Relaxed structures: InAl2Sb3

Films of InAl2Sb3 with (010) faces were cut to different thicknesses. Each has the bulk's composition, and bare surfaces. Indices refer to the conventional cell of the ordered crystal (Imm2). On the cubic axes of the simpler crystal in which Al and In aren't told apart, (010) is of the type {110}. The in-plane lattice was held at the bulk's, and all atoms relaxed.

The (010) surface of InAl2Sb3 (Imm2), 6.7 Å film, relaxed in PBEsol (VASP):
6
Lattice="4.4451 0 0 0 6.2763 0 0 0 17.6096" pbc="T T F"
Sb 2.223 4.739 6.234
Al 0 5.984 7.064
Sb 0 1.715 8.805
In 2.223 3.513 8.805
Al 0 5.984 10.546
Sb 2.223 4.739 11.376

The (010) surface of InAl2Sb3 (Imm2), 13.3 Å film, relaxed in r2SCAN (VASP):
12
Lattice="4.4569 0 0 0 6.3027 0 0 0 24.2663" pbc="T T F"
Sb 2.228 4.71 6.195
Al 0 5.917 7.047
In 2.228 3.296 8.678
Sb 0 1.568 8.832
Al 0 0.106 11.087
Sb 2.228 4.887 11.059
Sb 0 1.736 13.207
Al 2.228 3.257 13.18
Sb 2.228 4.72 15.434
In 0 0.144 15.588
Al 2.228 2.765 17.219
Sb 0 1.559 18.071

The (010) surface of InAl2Sb3 (Imm2), 13.3 Å film, relaxed in PBEsol (VASP):
12
Lattice="4.4451 0 0 0 6.2763 0 0 0 24.2663" pbc="T T F"
Sb 2.223 4.68 6.202
Al 0 5.874 7.092
In 2.223 3.29 8.679
Sb 0 1.576 8.852
Sb 2.223 4.869 11.047
Al 0 0.11 11.096
Sb 0 1.73 13.219
Al 2.223 3.248 13.17
Sb 2.223 4.714 15.414
In 0 0.152 15.587
Al 2.223 2.735 17.174
Sb 0 1.542 18.064

The (010) surface of InAl2Sb3 (Imm2), 20.0 Å film, relaxed in r2SCAN (VASP):
18
Lattice="4.4569 0 0 0 6.3027 0 0 0 30.9229" pbc="T T F"
Sb 2.228 4.666 6.191
Al 0 5.88 7.029
In 2.228 3.264 8.683
Sb 0 1.535 8.807
Al 0 0.069 11.054
Sb 2.228 4.852 11.069
Sb 0 1.717 13.156
Al 2.228 3.225 13.201
In 0 0.073 15.461
Sb 2.228 4.66 15.461
Al 2.228 3.225 17.722
Sb 0 1.717 17.767
Al 0 0.069 19.869
Sb 2.228 4.852 19.854
Sb 0 1.535 22.116
In 2.228 3.264 22.24
Al 0 5.88 23.894
Sb 2.228 4.666 24.732

The (010) surface of InAl2Sb3 (Imm2), 20.0 Å film, relaxed in PBEsol (VASP):
18
Lattice="4.4451 0 0 0 6.2763 0 0 0 30.9229" pbc="T T F"
Sb 2.223 4.63 6.214
Al 0 5.835 7.083
In 2.223 3.258 8.702
Sb 0 1.542 8.832
Al 0 0.073 11.068
Sb 2.223 4.833 11.075
Sb 0 1.711 13.169
Al 2.223 3.215 13.207
In 0 0.075 15.461
Sb 2.223 4.65 15.461
Al 2.223 3.215 17.716
Sb 0 1.711 17.754
Sb 2.223 4.833 19.848
Al 0 0.073 19.855
Sb 0 1.542 22.091
In 2.223 3.258 22.221
Al 0 5.835 23.84
Sb 2.223 4.63 24.709
